Relaxed structures: Sn2CGe

In Sn2CGe, one Sn atom in 16 was replaced by Al, In or Sb. All runs used one cell of 32 atoms, in which the atoms and the lattice relaxed.

Al substituting for Sn in Sn2CGe (P-4m2), 1 in 16, relaxed in r2SCAN:
{"group": "Fmm2", "cell": {"a": 15.458, "b": 15.611, "c": 11.398}, "sites": [["Al", "4a", 0, 0, 0.7131], ["C", "8c", 0, 0.1185, 0.6297], ["C", "8c", 0, 0.1268, 0.1262], ["C", "16e", 0.2493, 0.1241, 0.6256], ["Ge", "8d", 0.1104, 0, 0.8709], ["Ge", "8d", 0.127, 0, 0.3753], ["Ge", "16e", 0.1251, 0.2498, 0.877], ["Sn", "4a", 0, 0, 0.2284], ["Sn", "8b", 0.25, 0.25, 0.2289], ["Sn", "8c", 0, 0.2463, 0.7292], ["Sn", "8d", 0.2447, 0, 0.7316], ["Sn", "16e", 0.1236, 0.1244, 0.5215], ["Sn", "16e", 0.1252, 0.123, 0.0197]]}

Al substituting for Sn in Sn2CGe (P-4m2), 1 in 16, relaxed in PBEsol:
{"group": "Fmm2", "cell": {"a": 15.213, "b": 15.573, "c": 11.479}, "sites": [["Al", "4a", 0, 0, 0.7054], ["C", "8c", 0, 0.119, 0.6278], ["C", "8c", 0, 0.1274, 0.1283], ["C", "16e", 0.2489, 0.1239, 0.626], ["Ge", "8d", 0.1043, 0, 0.8736], ["Ge", "8d", 0.1288, 0, 0.3752], ["Ge", "16e", 0.1255, 0.2485, 0.8782], ["Sn", "4a", 0, 0, 0.228], ["Sn", "8b", 0.25, 0.25, 0.2261], ["Sn", "8c", 0, 0.2455, 0.7277], ["Sn", "8d", 0.2414, 0, 0.7304], ["Sn", "16e", 0.124, 0.1246, 0.5206], ["Sn", "16e", 0.1249, 0.1226, 0.0223]]}

In substituting for Sn in Sn2CGe (P-4m2), 1 in 16, relaxed in r2SCAN:
{"group": "Fmm2", "cell": {"a": 15.475, "b": 15.761, "c": 11.459}, "sites": [["C", "8c", 0, 0.1249, 0.1267], ["C", "8c", 0, 0.1291, 0.6225], ["C", "16e", 0.2492, 0.1249, 0.626], ["Ge", "8d", 0.1189, 0, 0.878], ["Ge", "8d", 0.1258, 0, 0.3778], ["Ge", "16e", 0.1253, 0.2487, 0.8757], ["In", "4a", 0, 0, 0.7171], ["Sn", "4a", 0, 0, 0.2285], ["Sn", "8b", 0.25, 0.25, 0.2289], ["Sn", "8c", 0, 0.25, 0.7287], ["Sn", "8d", 0.2471, 0, 0.73], ["Sn", "16e", 0.1245, 0.1268, 0.5194], ["Sn", "16e", 0.1254, 0.1243, 0.0211]]}

In substituting for Sn in Sn2CGe (P-4m2), 1 in 16, relaxed in PBEsol:
{"group": "Fmm2", "cell": {"a": 15.274, "b": 15.723, "c": 11.509}, "sites": [["C", "8c", 0, 0.1253, 0.128], ["C", "8c", 0, 0.1294, 0.6216], ["C", "16e", 0.249, 0.1246, 0.6264], ["Ge", "8d", 0.1149, 0, 0.8791], ["Ge", "8d", 0.1268, 0, 0.3781], ["Ge", "16e", 0.1258, 0.2479, 0.8768], ["In", "4a", 0, 0, 0.711], ["Sn", "4a", 0, 0, 0.228], ["Sn", "8b", 0.25, 0.25, 0.2264], ["Sn", "8c", 0, 0.2496, 0.7275], ["Sn", "8d", 0.2451, 0, 0.7293], ["Sn", "16e", 0.125, 0.127, 0.5191], ["Sn", "16e", 0.1253, 0.1239, 0.0229]]}

Sb substituting for Sn in Sn2CGe (P-4m2), 1 in 16, relaxed in r2SCAN:
{"group": "Fmm2", "cell": {"a": 15.707, "b": 15.861, "c": 11.29}, "sites": [["C", "8c", 0, 0.1242, 0.1256], ["C", "8c", 0, 0.1251, 0.6258], ["C", "16e", 0.2492, 0.1249, 0.1246], ["Ge", "8d", 0.1256, 0, 0.3758], ["Ge", "8d", 0.1266, 0, 0.8754], ["Ge", "16e", 0.1248, 0.2498, 0.3757], ["Sb", "4a", 0, 0, 0.7292], ["Sn", "4a", 0, 0, 0.2297], ["Sn", "8b", 0.25, 0.25, 0.2293], ["Sn", "8c", 0, 0.2487, 0.2295], ["Sn", "8d", 0.2492, 0, 0.227], ["Sn", "16e", 0.1239, 0.1258, 0.0205], ["Sn", "16e", 0.1261, 0.1248, 0.5201]]}

Sb substituting for Sn in Sn2CGe (P-4m2), 1 in 16, relaxed in PBEsol:
{"group": "Fmm2", "cell": {"a": 15.61, "b": 15.808, "c": 11.281}, "sites": [["C", "8c", 0, 0.1241, 0.1257], ["C", "8c", 0, 0.1252, 0.6263], ["C", "16e", 0.2492, 0.125, 0.1247], ["Ge", "8d", 0.1256, 0, 0.3761], ["Ge", "8d", 0.1271, 0, 0.8755], ["Ge", "16e", 0.1247, 0.2497, 0.3759], ["Sb", "4a", 0, 0, 0.7285], ["Sn", "4a", 0, 0, 0.2287], ["Sn", "8b", 0.25, 0.25, 0.2281], ["Sn", "8c", 0, 0.2486, 0.228], ["Sn", "8d", 0.249, 0, 0.2258], ["Sn", "16e", 0.1239, 0.1258, 0.0212], ["Sn", "16e", 0.1259, 0.1248, 0.5212]]}
